Relaxed structures: Cu

In pure Cu, every Cu atom was replaced by Ag or Au. Each began in the structure of Cu, and the atoms and the lattice relaxed within its symmetry.

Ag (I4/mmm), unstable to distortion according to a learned potential, relaxed in LDA (VASP):
{"group": "I4/mmm", "cell": {"a": 3.313, "c": 2.947}, "sites": [["Ag", "2a", 0, 0, 0]]}

Au (I4/mmm), relaxed in LDA (VASP):
{"group": "I4/mmm", "cell": {"a": 3.389, "c": 2.914}, "sites": [["Au", "2a", 0, 0, 0]]}
